Relaxed structures: Ba2YCu4O8

The amount of Li in Ba2YCu4O8 was varied, by putting it in place of one Cu atom (site 1 of 2) in cells of 30 and 15 atoms. In each cell the atoms and the lattice relaxed.

Ba2YCu4O8 (Cmmm), relaxed in r2SCAN:
{"group": "Cmmm", "cell": {"a": 3.855, "b": 27.094, "c": 3.85}, "sites": [["Ba", "4i", 0, 0.1354, 0], ["Cu", "4j", 0, 0.2873, 0.5], ["Cu", "4j", 0, 0.439, 0.5], ["O", "4i", 0, 0.4473, 0], ["O", "4j", 0, 0.0524, 0.5], ["O", "4j", 0, 0.2182, 0.5], ["O", "4j", 0, 0.3546, 0.5], ["Y", "2a", 0, 0, 0]]}

Ba2YCu4O8 (Cmmm), relaxed in PBEsol:
{"group": "Cmmm", "cell": {"a": 3.841, "b": 26.815, "c": 3.827}, "sites": [["Ba", "4i", 0, 0.1354, 0], ["Cu", "4j", 0, 0.2877, 0.5], ["Cu", "4j", 0, 0.4381, 0.5], ["O", "4i", 0, 0.4473, 0], ["O", "4j", 0, 0.0527, 0.5], ["O", "4j", 0, 0.2179, 0.5], ["O", "4j", 0, 0.3557, 0.5], ["Y", "2a", 0, 0, 0]]}

Ba2YCu4O8 (Cmmm), relaxed in HSE06:
{"group": "Cmmm", "cell": {"a": 3.834, "b": 27.564, "c": 3.854}, "sites": [["Ba", "4i", 0, 0.1332, 0], ["Cu", "4j", 0, 0.2869, 0.5], ["Cu", "4j", 0, 0.4421, 0.5], ["O", "4i", 0, 0.4481, 0], ["O", "4j", 0, 0.0514, 0.5], ["O", "4j", 0, 0.2193, 0.5], ["O", "4j", 0, 0.3525, 0.5], ["Y", "2a", 0, 0, 0]]}

Ba2YCu4O8 (Cmmm), relaxed in HSE12s:
{"group": "Cmmm", "cell": {"a": 3.821, "b": 27.45, "c": 3.839}, "sites": [["Ba", "4i", 0, 0.1331, 0], ["Cu", "4j", 0, 0.2867, 0.5], ["Cu", "4j", 0, 0.4419, 0.5], ["O", "4i", 0, 0.4481, 0], ["O", "4j", 0, 0.0514, 0.5], ["O", "4j", 0, 0.2193, 0.5], ["O", "4j", 0, 0.3522, 0.5], ["Y", "2a", 0, 0, 0]]}

Li substituting for Cu (site 1 of 2) in Ba2YCu4O8 (Cmmm), 12.5% Li, relaxed in r2SCAN:
30
Lattice="-3.8636 0 3.8337 3.8636 0 3.8337 1.9318 13.4644 0" pbc="T T T"
Y 1.932 13.461 0
O -0.001 1.425 1.917
Cu 1.934 1.683 1.917
O 1.931 3.927 1.917
O 0 5.84 1.917
Cu 1.897 5.754 1.917
O 2.041 7.598 1.917
Li 0 7.752 1.917
O -0.001 9.669 1.917
Cu 0 11.68 1.917
O 1.961 12.051 1.917
O -1.932 1.428 3.832
O 1.932 1.428 3.835
Ba 0 3.701 3.818
Ba 3.864 3.702 3.849
Ba -1.932 9.743 3.834
Ba 1.932 9.743 3.834
O 3.863 12.049 3.815
Y 1.932 13.461 3.834
O 0 12.049 3.852
O 0.001 1.423 5.751
Cu 1.93 1.677 5.751
O 1.932 3.924 5.751
O 0 5.838 5.751
Cu 1.967 5.753 5.751
O 1.823 7.597 5.751
Cu 0 7.679 5.751
O 0 9.489 5.751
Cu 0 11.853 5.751
O 1.902 12.051 5.751

Li substituting for Cu (site 1 of 2) in Ba2YCu4O8 (Cmmm), 12.5% Li, relaxed in PBEsol:
30
Lattice="-3.8504 -0.0001 3.8112 3.8504 0.0001 3.8112 1.9255 13.3337 0" pbc="T T T"
Y 0 -0.001 0
O 0.001 1.417 1.906
Cu 1.928 1.691 1.906
O 1.934 3.868 1.906
Cu 1.892 5.694 1.906
O 0.001 5.758 1.906
O 2.028 7.542 1.906
Li -0.001 7.664 1.906
O -0.001 9.571 1.906
Cu 0 11.551 1.906
O 1.949 11.929 1.906
Y 0 -0.001 3.811
O -1.925 1.414 3.812
O 1.925 1.414 3.811
Ba 0 3.668 3.792
Ba 3.851 3.668 3.83
Ba -1.925 9.653 3.811
Ba 1.925 9.653 3.811
O 0 11.929 3.825
O 3.85 11.929 3.798
O -0.001 1.411 5.717
Cu 1.923 1.695 5.717
O 1.916 3.859 5.717
Cu 1.96 5.689 5.717
O 0 5.778 5.717
O 1.823 7.539 5.717
Cu 0.001 7.622 5.717
O 0.001 9.437 5.717
Cu 0 11.705 5.717
O 1.901 11.927 5.717

Li substituting for Cu (site 1 of 2) in Ba2YCu4O8 (Cmmm), 12.5% Li, relaxed in HSE06:
30
Lattice="-3.8514 0.0001 3.8162 3.8514 -0.0001 3.8162 1.9255 13.6613 0" pbc="T T T"
O -0.012 1.442 1.908
Cu 1.927 1.656 1.908
O 1.914 4.035 1.908
O 0 5.947 1.908
Cu 1.891 5.85 1.908
O 2.042 7.677 1.908
Li 0.001 7.886 1.908
O 0.001 9.78 1.908
Cu 0 11.867 1.908
O 1.98 12.275 1.908
O -1.926 1.434 3.807
O 1.926 1.434 3.826
Ba 0 3.729 3.801
Ba 3.851 3.729 3.831
Ba -1.926 9.887 3.816
Ba 1.925 9.887 3.817
O 0 12.251 3.847
O 3.851 12.251 3.786
Y -1.926 13.653 3.816
Y 1.926 13.653 3.816
O 0.012 1.443 5.724
Cu 1.925 1.628 5.724
O 1.938 4.045 5.724
O 0 5.922 5.724
Cu 1.961 5.855 5.724
O 1.808 7.681 5.724
Cu -0.001 7.756 5.724
O -0.002 9.548 5.724
Cu 0 12.104 5.724
O 1.871 12.274 5.724

Li substituting for Cu (site 1 of 2) in Ba2YCu4O8 (Cmmm), 12.5% Li, relaxed in HSE12s:
30
Lattice="-3.8325 0.0001 3.8069 3.8325 -0.0001 3.8069 1.9159 13.6334 0" pbc="T T T"
O -0.034 1.436 1.903
Cu 1.917 1.668 1.903
O 1.901 4.037 1.903
Cu 1.882 5.84 1.903
O -0.001 5.935 1.903
O 2.036 7.65 1.903
Li 0.002 7.873 1.903
O 0.002 9.749 1.903
Cu 0 11.82 1.903
O 1.989 12.251 1.903
O 3.832 12.245 3.748
O -1.916 1.441 3.778
O 1.916 1.441 3.835
Ba 0 3.706 3.794
Ba 3.832 3.706 3.82
Ba -1.917 9.873 3.806
Ba 1.915 9.873 3.808
Y -1.916 13.622 3.807
Y 1.916 13.622 3.807
O 0 12.245 3.865
O 0.034 1.437 5.71
Cu 1.916 1.601 5.71
O 1.932 4.057 5.71
Cu 1.95 5.849 5.71
O 0.001 5.909 5.71
Cu -0.002 7.732 5.71
O 1.794 7.658 5.71
O -0.004 9.508 5.71
Cu 0 12.1 5.71
O 1.843 12.25 5.71

Li substituting for Cu (site 1 of 2) in Ba2YCu4O8 (Cmmm), 25% Li, relaxed in r2SCAN:
15
Lattice="0 0 -3.8351 -3.8492 0 0 -1.9246 13.3896 0" pbc="T T T"
O -3.849 1.409 -1.918
Cu -1.925 1.729 -1.918
O -1.925 3.913 -1.918
O -3.849 5.705 -1.918
Cu -1.925 5.77 -1.918
Li -3.849 7.618 -1.918
O -1.925 7.566 -1.918
O -3.849 9.674 -1.918
Cu -3.849 11.618 -1.918
O -1.925 11.987 -1.918
O -1.925 1.431 0
Ba -3.849 3.745 0
Ba -1.925 9.565 0
O -3.849 12 0
Y -1.925 13.386 0

Li substituting for Cu (site 1 of 2) in Ba2YCu4O8 (Cmmm), 25% Li, relaxed in PBEsol:
15
Lattice="0 0 -3.8068 -3.8419 0 0 -1.921 13.2778 0" pbc="T T T"
O -3.842 1.405 -1.903
Cu -1.921 1.74 -1.903
O -1.921 3.868 -1.903
O -3.842 5.623 -1.903
Cu -1.921 5.725 -1.903
O -1.921 7.523 -1.903
Li -3.842 7.551 -1.903
O -3.842 9.577 -1.903
Cu -3.842 11.509 -1.903
O -1.921 11.89 -1.903
Y -3.842 0.003 0
O -1.921 1.418 0
Ba -3.842 3.709 0
Ba -1.921 9.499 0
O -3.842 11.905 0

Li substituting for Cu (site 1 of 2) in Ba2YCu4O8 (Cmmm), 25% Li, relaxed in HSE06:
15
Lattice="0 0 -3.8413 -3.7723 0 0 -1.8862 13.7372 0" pbc="T T T"
O -3.772 1.319 -1.921
Cu -1.886 1.745 -1.921
O -1.886 4.092 -1.921
O -3.772 5.857 -1.921
Cu -1.886 5.936 -1.921
O -1.886 7.719 -1.921
Li -3.772 7.787 -1.921
O -3.772 9.91 -1.921
Cu -3.772 11.854 -1.921
O -1.886 12.142 -1.921
Y -3.772 0.003 0
O -1.886 1.63 0
Ba -3.772 3.853 0
Ba -1.886 9.749 0
O -3.772 12.562 0

Li substituting for Cu (site 1 of 2) in Ba2YCu4O8 (Cmmm), 25% Li, relaxed in HSE12s:
15
Lattice="0 0 -3.8225 -3.7556 0 0 -1.8778 13.6926 0" pbc="T T T"
O -3.756 1.319 -1.911
Cu -1.878 1.733 -1.911
O -1.878 4.089 -1.911
O -3.756 5.856 -1.911
Cu -1.878 5.915 -1.911
O -1.878 7.681 -1.911
Li -3.756 7.77 -1.911
O -3.756 9.886 -1.911
Cu -3.756 11.806 -1.911
O -1.878 12.077 -1.911
Y 0 0.001 0
O -1.878 1.636 0
Ba -3.756 3.831 0
Ba -1.878 9.705 0
O -3.756 12.542 0
